Relaxed structures: Pb4SnS2Se3

In Pb4SnS2Se3, every Sn atom was replaced by Ge, Cd or Pt. Each began in the structure of Pb4SnS2Se3, and the atoms and the lattice relaxed within its symmetry.

Pb4SnS2Se3 (R3m), relaxed in PBEsol (VASP):
{"group": "R3m", "cell": {"a": 4.236, "c": 51.886}, "sites": [["Pb", "3a", 0, 0, 0.1996], ["Pb", "3a", 0, 0, 0.6024], ["Pb", "3a", 0, 0, 0.7968], ["Pb", "3a", 0, 0, 0], ["S", "3a", 0, 0, 0.0979], ["S", "3a", 0, 0, 0.3012], ["Se", "3a", 0, 0, 0.4982], ["Se", "3a", 0, 0, 0.7017], ["Se", "3a", 0, 0, 0.901], ["Sn", "3a", 0, 0, 0.4012]]}

Pb4GeS2Se3 (R3m), unstable to distortion according to a learned potential, relaxed in PBEsol (VASP):
{"group": "R3m", "cell": {"a": 4.172, "c": 51.471}, "sites": [["Ge", "3a", 0, 0, 0.4007], ["Pb", "3a", 0, 0, 0.0023], ["Pb", "3a", 0, 0, 0.1983], ["Pb", "3a", 0, 0, 0.6028], ["Pb", "3a", 0, 0, 0.7937], ["S", "3a", 0, 0, 0.0949], ["S", "3a", 0, 0, 0.3034], ["Se", "3a", 0, 0, 0.4968], ["Se", "3a", 0, 0, 0.7057], ["Se", "3a", 0, 0, 0.9013]]}

Pb4PtS2Se3 (R3m), unstable to distortion according to a learned potential, relaxed in PBEsol (VASP):
{"group": "R3m", "cell": {"a": 4.103, "c": 50.711}, "sites": [["Pb", "3a", 0, 0, 0.0059], ["Pb", "3a", 0, 0, 0.1971], ["Pb", "3a", 0, 0, 0.6041], ["Pb", "3a", 0, 0, 0.7901], ["Pt", "3a", 0, 0, 0.4017], ["S", "3a", 0, 0, 0.0874], ["S", "3a", 0, 0, 0.3063], ["Se", "3a", 0, 0, 0.4932], ["Se", "3a", 0, 0, 0.7133], ["Se", "3a", 0, 0, 0.901]]}

Pb4GeS2Se3 (R3m), held on the lattice of Pb4SnS2Se3, relaxed in r2SCAN (VASP):
{"group": "R3m", "cell": {"a": 4.288, "c": 52.569}, "sites": [["Ge", "3a", 0, 0, 0.601], ["Pb", "3a", 0, 0, 0.2075], ["Pb", "3a", 0, 0, 0.399], ["Pb", "3a", 0, 0, 0.8032], ["Pb", "3a", 0, 0, 0.9995], ["S", "3a", 0, 0, 0.6951], ["S", "3a", 0, 0, 0.9028], ["Se", "3a", 0, 0, 0.0973], ["Se", "3a", 0, 0, 0.2931], ["Se", "3a", 0, 0, 0.5015]]}

Pb4GeS2Se3 (R3m), held on the lattice of Pb4SnS2Se3, relaxed in PBEsol (VASP):
{"group": "R3m", "cell": {"a": 4.235, "c": 51.873}, "sites": [["Ge", "3a", 0, 0, 0.4002], ["Pb", "3a", 0, 0, 0.0016], ["Pb", "3a", 0, 0, 0.1978], ["Pb", "3a", 0, 0, 0.6023], ["Pb", "3a", 0, 0, 0.7933], ["S", "3a", 0, 0, 0.0957], ["S", "3a", 0, 0, 0.3038], ["Se", "3a", 0, 0, 0.4974], ["Se", "3a", 0, 0, 0.7061], ["Se", "3a", 0, 0, 0.9018]]}
